Relaxed structures: Li2AgP

Hydrostatic pressure was applied to Li2AgP. The atoms and the lattice relaxed at each pressure.

Li2AgP (P63/mmc), relaxed in r2SCAN (VASP):
{"group": "P6_3/mmc", "cell": {"a": 4.331, "c": 7.61}, "sites": [["Ag", "2b", 0, 0, 0.25], ["Li", "4f", "1/3", "2/3", 0.0826], ["P", "2d", "1/3", "2/3", 0.75]]}

Li2AgP (P63/mmc), at 1.5 GPa, relaxed in r2SCAN (VASP):
{"group": "P6_3/mmc", "cell": {"a": 4.303, "c": 7.522}, "sites": [["Ag", "2b", 0, 0, 0.25], ["Li", "4f", "1/3", "2/3", 0.0824], ["P", "2d", "1/3", "2/3", 0.75]]}

Li2AgP (P63/mmc), at 1.5 GPa, relaxed in PBE (VASP):
{"group": "P6_3/mmc", "cell": {"a": 4.32, "c": 7.561}, "sites": [["Ag", "2b", 0, 0, 0.25], ["Li", "4f", "1/3", "2/3", 0.0805], ["P", "2d", "1/3", "2/3", 0.75]]}

Li2AgP (P63/mmc), at 3 GPa, relaxed in r2SCAN (VASP):
{"group": "P6_3/mmc", "cell": {"a": 4.276, "c": 7.439}, "sites": [["Ag", "2b", 0, 0, 0.25], ["Li", "4f", "1/3", "2/3", 0.0818], ["P", "2d", "1/3", "2/3", 0.75]]}

Li2AgP (P63/mmc), at 3 GPa, relaxed in PBE (VASP):
{"group": "P6_3/mmc", "cell": {"a": 4.292, "c": 7.472}, "sites": [["Ag", "2b", 0, 0, 0.25], ["Li", "4f", "1/3", "2/3", 0.0807], ["P", "2d", "1/3", "2/3", 0.75]]}

Li2AgP (P63/mmc), at 4.5 GPa, relaxed in r2SCAN (VASP):
{"group": "P6_3/mmc", "cell": {"a": 4.251, "c": 7.359}, "sites": [["Ag", "2b", 0, 0, 0.25], ["Li", "4f", "1/3", "2/3", 0.0814], ["P", "2d", "1/3", "2/3", 0.75]]}

Li2AgP (P63/mmc), at 4.5 GPa, relaxed in PBE (VASP):
{"group": "P6_3/mmc", "cell": {"a": 4.266, "c": 7.393}, "sites": [["Ag", "2b", 0, 0, 0.25], ["Li", "4f", "1/3", "2/3", 0.0809], ["P", "2d", "1/3", "2/3", 0.75]]}
